Pr2Cu9Mn3P7 (Pm)

The starting structure is Materials Project mp-1191350.

VASP relaxed the atoms and the lattice in PBE, with PBE PAW potentials (P, Mn_pv, Cu, Pr_3), a 520 eV cutoff, Gaussian smearing of 0.1 eV and 3×3×7 k-points along the computed cell's own vectors. The spins are collinear and spin–orbit coupling is left out, so no moment has an orbital part. An atom's moment is the part within a sphere round it, so the atoms' moments needn't add up to the cell's. In a test, such moments on V to Ni lay typically 0.2 to 0.4 μB from measured ordered moments. In a test, a search of spin orders like the one below ended with antiparallel spins for three in four known antiferromagnets, and with parallel ones for seven in eight ferromagnets.

Computing times, on virtual CPUs of a shared Intel Xeon server
Method | k-points | Work | Runs | Total CPU time
PBE (VASP) | 3×3×7 | 1 cell of 21 atoms, relaxed | 9 | 5.4 h
A total includes any relaxation, mostly from another method's geometry, and further runs for band edges, spin states, other properties or references, whose cells and meshes can differ.

The relaxed crystal lies within 0.1 Å of the higher symmetry P-6. In a test of crystals so near a higher symmetry, about one in twenty had stopped over 1 meV per atom short of its minimum. The 4f electrons of Pr are frozen in the core, as in Pr³⁺, so no computed moment includes theirs. By Hund's rules the free ion has 3.2 μB, from spin and orbit together, and a crystal's field can lower that. The PBE formation energy is against the pure elements, each relaxed by the same method, and has no fitted corrections. In a test on known compounds, such values lay typically 0.05 eV per atom from measured enthalpies, and over 0.18 in one case of ten. It doesn't show whether the crystal is stable against other compounds.

The crystal is monoclinic, Pm (No. 6), with a = 9.575 Å, b = 3.859 Å, c = 9.583 Å, β = 119.9°. These and the sites are of the conventional cell, and the computed one has 21 atoms.

Element | Site | Position | Spin moment in PBE, without the 4f electrons of Pr (μB)
P | 1a | 0.6255, 0, 0.0795 | 0.02
P | 1a | 0.9221, 0, 0.5471 | 0.02
P | 1a | 0.4537, 0, 0.3752 | −0.01
P | 1b | 0.7408, 1/2, 0.7824 | 0.03
P | 1b | 0.2183, 1/2, 0.9600 | 0.01
P | 1b | 0.0410, 1/2, 0.2573 | −0.02
P | 1a | 0.3340, 0, 0.6661 | 0.02
Mn | 1b | 0.4234, 1/2, 0.8786 | 3.64
Mn | 1b | 0.1172, 1/2, 0.5380 | 3.60
Mn | 1b | 0.4553, 1/2, 0.5810 | −3.48
Cu | 1a | 0.3827, 0, 0.0913 | 0.03
Cu | 1a | 0.9073, 0, 0.2903 | 0.03
Cu | 1a | 0.7081, 0, 0.6169 | 0.01
Cu | 1a | 0.6129, 0, 0.8279 | 0.02
Cu | 1a | 0.1737, 0, 0.7844 | 0.04
Cu | 1a | 0.2152, 0, 0.3874 | 0.01
Cu | 1b | 0.7585, 1/2, 0.0510 | 0.03
Cu | 1b | 0.9509, 1/2, 0.7088 | 0.03
Cu | 1b | 0.2927, 1/2, 0.2431 | 0.00
Pr | 1a | 0, 0, 0.9993 | 0.02
Pr | 1b | 0.6668, 1/2, 0.3343 | 0.01

Net spin moment of the 21-atom cell, without the 4f electrons of Pr: PBE gives 4.39 μB
Formation energy: PBE gives −0.446 eV/atom
Volume: PBE gives 14.61 Å³ per atom

In PBE the state given has antiparallel spins that don't cancel, and no gap or one of under 0.1 eV. Its spins started with sizes of 4 μB on Mn. The crystal was first relaxed from a start with parallel spins, and one other pattern of signs was then tried at that geometry. That lay 147 meV per atom of Mn below the first state, so it was relaxed in its turn and is the one given. The first had parallel spins, with a net moment of 11.11 μB for this cell. An order that wasn't tried may lie lower. The relaxation kept the symmetry of the atoms and their starting spins. Any distortions of under 0.02 Å were then averaged out. The crystal started in the space group P-6 and ended in Pm. That change may belong to this one state at 0 K, and need not be seen in a sample.